Crystal record: Sn2BiTaO6 (P4/mmm)

This crystal was built from Pb2BiTaO6 (P4/mmm; itself made from SrTiO3 by substitution) by replacing Pb by Sn.

Method
PBEsol: plane-wave DFT, gave the structure
MACE-MPA-0: machine-learned potential, relaxed for itself

Computing times, on virtual CPUs of a shared Intel Xeon (Granite Rapids) server
Method | k-points | One run
PBEsol | 8×8×4 | 27 s on 1 CPU
r2SCAN | 8×8×4 | 60 s on 1 CPU
MACE-MPA-0 | n/a | under 1 s on 1 CPU
One run is the wall time to compute the 10-atom cell from scratch, at fixed geometry with those k-points, plus any analysis of its bands, orbitals and charges, which differs between methods.

A machine-learned potential finds that this structure, once disturbed, distorts and gains at least 328 meV per atom. The density of states is a broadened average over interpolated bands, and can be 20% or more from the value at the Fermi level itself.

Structure
The crystal is tetragonal (P4/mmm). Its primitive cell in JSON:
{"lattice_angstrom": [[4.1906, 0.0, 0.0], [0.0, 4.1906, 0.0], [0.0, 0.0, 8.4292]], "species": ["O", "O", "O", "O", "O", "O", "Ta", "Sn", "Sn", "Bi"], "fractional": [[0.0, 0.5, 0.0], [0.5, 0.0, 0.0], [0.5, 0.5, 0.7284], [0.0, 0.5, 0.5], [0.5, 0.0, 0.5], [0.5, 0.5, 0.2716], [0.5, 0.5, 0.5], [0.0, 0.0, 0.7537], [0.0, 0.0, 0.2463], [0.5, 0.5, 0.0]]}

Properties
Property | PBEsol | MACE-MPA-0
Formation energy (eV/atom) | −1.418 | −1.578
Volume per atom (Å³) | 14.80 | 15.44
Density of states at E_F (states/eV per atom) | 0.24 | n/a
Highest phonon at Γ (cm⁻¹) | 731 | 763

It has no band gap in PBEsol, and the states at the Fermi level are mainly Sn p, O p and Ta d.

Stability
At 0 K, PBEsol finds it unstable, with imaginary vibration at the zone centre (down to 224i cm⁻¹).